Relaxed structures: NbCoPb

In NbCoPb, one Nb atom in 8 was replaced by Zr, Mo or W. All runs used one cell of 24 atoms, in which the atoms and the lattice relaxed.

Zr substituting for Nb in NbCoPb (F-43m), 1 in 8, spin-polarized, relaxed in PBEsol (VASP):
{"group": "F-43m", "cell": {"a": 11.999}, "sites": [["Co", "16e", 0.1225, 0.1225, 0.8775], ["Co", "16e", 0.125, 0.125, 0.375], ["Nb", "4c", 0.25, 0.25, 0.25], ["Nb", "24f", 0, 0, 0.2496], ["Pb", "4a", 0, 0, 0], ["Pb", "4b", 0, 0, 0.5], ["Pb", "24g", 0.001, 0.25, 0.25], ["Zr", "4d", 0.25, 0.25, 0.75]]}

Mo substituting for Nb in NbCoPb (F-43m), 1 in 8, spin-polarized, relaxed in PBEsol (VASP):
{"group": "F-43m", "cell": {"a": 11.938}, "sites": [["Co", "16e", 0.125, 0.125, 0.375], ["Co", "16e", 0.1263, 0.1263, 0.8737], ["Mo", "4d", 0.25, 0.25, 0.75], ["Nb", "4c", 0.25, 0.25, 0.25], ["Nb", "24f", 0, 0, 0.2505], ["Pb", "4a", 0, 0, 0], ["Pb", "4b", 0, 0, 0.5], ["Pb", "24g", 0.0006, 0.25, 0.75]]}

W substituting for Nb in NbCoPb (F-43m), 1 in 8, relaxed in PBEsol (VASP):
{"group": "F-43m", "cell": {"a": 11.94}, "sites": [["Co", "16e", 0.1248, 0.1248, 0.3752], ["Co", "16e", 0.1273, 0.1273, 0.8727], ["Nb", "4c", 0.25, 0.25, 0.25], ["Nb", "24f", 0, 0, 0.2506], ["Pb", "4a", 0, 0, 0], ["Pb", "4b", 0, 0, 0.5], ["Pb", "24g", 0.0002, 0.25, 0.25], ["W", "4d", 0.25, 0.25, 0.75]]}
